Computed properties of SrCaCd2O4 (P4/mmm)

The starting structure is that of CaCuO2 (P4/mmm), with half of the Ca replaced by Sr and Cu replaced by Cd in one ordered arrangement.

Method
We optimised the atoms and lattice with plane-wave PBEsol in VASP, keeping the symmetry. For comparison we relaxed it with the machine-learned potential MACE-MPA-0.

Computing times, on virtual CPUs of a shared server
Method | k-points | One run
PBEsol (VASP) | 9×9×6 | 3.6 min on 1 CPU
r2SCAN+rVV10 (VASP) | 9×9×6 | 5.3 min on 4 CPUs
MACE-MPA-0 | n/a | under 1 s on 1 CPU
One run is the wall time to compute the 8-atom cell from scratch, at fixed geometry with those k-points, plus any analysis of its bands, orbitals and charges, which differs between methods.

A machine-learned potential finds that this structure, once disturbed, distorts and gains at least 167 meV per atom. The density of states is a broadened average over interpolated bands, and can be 20% or more from the value at the Fermi level itself.

Structure
The crystal is tetragonal (P4/mmm). Its primitive cell in extended XYZ format, in Å:
8
Lattice="4.2914 0 0 0 4.2914 0 0 0 6.4888" pbc="T T T"
O 2.146 0 4.923
O 0 2.146 4.923
O 2.146 0 1.565
O 0 2.146 1.565
Ca 2.146 2.146 0
Sr 2.146 2.146 3.244
Cd 0 0 4.932
Cd 0 0 1.557

Stability
At 0 K, MACE-MPA-0 finds it unstable, with imaginary vibration at the zone centre (down to 149i cm⁻¹).

Properties
Method | Formation energy (eV/atom) | Volume per atom (Å³) | Density of states at E_F (states/eV per atom)
PBEsol | −1.777 | 14.94 | 0.10
MACE-MPA-0 | −1.855 | 15.43 | n/a

It has no band gap in PBEsol.